Na3Cr3VO8 (C2/m)

The starting structure is that of Li3Co3MnO8 (R-3m), with Mn replaced by V, Li replaced by Na, and Co replaced by Cr.

Method
VASP relaxed the atoms and the lattice in PBE+U, with PBE PAW potentials (O, Na_pv, V_pv, Cr_pv), a 520 eV cutoff, Gaussian smearing of 0.05 eV, U = 3.25 eV on V d, U = 3.7 eV on Cr d and 5×5×5 k-points along the computed cell's own vectors. r2SCAN was run once at that geometry, with no U, from the same starting spins. Its potential for Cr has the 3p shell in the core. The spins are collinear and spin–orbit coupling is left out, so no moment has an orbital part. An atom's moment is the part within a sphere round it, so the atoms' moments needn't add up to the cell's. In a test, such moments on V to Ni lay typically 0.2 to 0.4 μB from measured ordered moments. In a test, a search of spin orders like the one below ended with antiparallel spins for three in four known antiferromagnets, and with parallel ones for seven in eight ferromagnets.

Computing times, on virtual CPUs of a shared server
Method | k-points | Work | Runs | Total CPU time
PBE+U (VASP) | 5×5×5 | 1 cell of 15 atoms, relaxed | 8 | 2.3 h
r2SCAN (VASP) | 5×5×5 | 1 cell of 15 atoms, fixed geometry | 1 | 49 min
A total includes any relaxation, mostly from another method's geometry, and further runs for band edges, spin states, other properties or references, whose cells and meshes can differ.

The relaxed crystal lies within 0.1 Å of the higher symmetry R-3m. In a test of crystals so near a higher symmetry, about one in twenty had stopped over 1 meV per atom short of its minimum. The PBE+U formation energy is against the pure elements, each relaxed by the same method but with no U on V or Cr. It includes the fitted corrections of Wang et al. (2021) that the Materials Project uses: −0.687 eV for each O, −1.700 eV for each V and −1.999 eV for each Cr. In a test on known compounds, such values lay typically 0.05 eV per atom from measured enthalpies, and over 0.18 in one case of ten. It doesn't show whether the crystal is stable against other compounds.

Results
Property | Method and value
Net spin moment of the 15-atom cell | PBE+U gives 2.00 μB, r2SCAN gives 2.00 μB
Formation energy | PBE+U gives −2.311 eV/atom
Volume | PBE+U gives 11.45 Å³ per atom

In PBE+U the state given has antiparallel spins that don't cancel, and a gap at the computed k-points. Its spins started with sizes of 3 μB on V and 4 μB on Cr. The crystal was first relaxed from a start with parallel spins, and two other patterns of signs were then tried at that geometry. The lower lay 6 meV per atom of Cr or V below the first state, so it was relaxed in its turn and is the one given. The first had parallel spins, with a net moment of 10.00 μB for this cell. So small a difference leaves the true order open. The relaxation kept the symmetry of the atoms and their starting spins. Any distortions of under 0.02 Å were then averaged out. The crystal started in the space group R-3m and ended in C2/m. That change may belong to this one state at 0 K, and need not be seen in a sample.

Structure
The crystal is monoclinic (C2/m). Its 15-atom cell in JSON:
{"lattice_angstrom": [[3.0224, 1.7217, 5.4869], [-3.0224, 1.7217, 5.4869], [0.0, -3.4537, 5.4902]], "species": ["O", "O", "O", "O", "O", "O", "O", "O", "Na", "Na", "Na", "V", "Cr", "Cr", "Cr"], "fractional": [[0.7393, 0.2262, 0.2246], [0.2262, 0.7393, 0.2246], [0.2221, 0.2221, 0.7426], [0.7331, 0.7331, 0.73], [0.2669, 0.2669, 0.27], [0.7779, 0.7779, 0.2574], [0.7738, 0.2607, 0.7754], [0.2607, 0.7738, 0.7754], [0.0, 0.5, 0.0], [0.5, 0.0, 0.0], [0.0, 0.0, 0.5], [0.0, 0.0, 0.0], [0.5, 0.5, 0.0], [0.5, 0.0, 0.5], [0.0, 0.5, 0.5]]}

Spin moments in μB, in the same order of atoms:
PBE+U: 0.00 0.00 0.00 −0.01 −0.01 0.00 0.00 0.00 0.00 0.00 0.00 −0.98 −2.93 2.93 2.93
r2SCAN: 0.00 0.00 0.02 0.00 0.00 0.02 0.00 0.00 0.00 0.00 0.00 −0.96 −2.86 2.86 2.86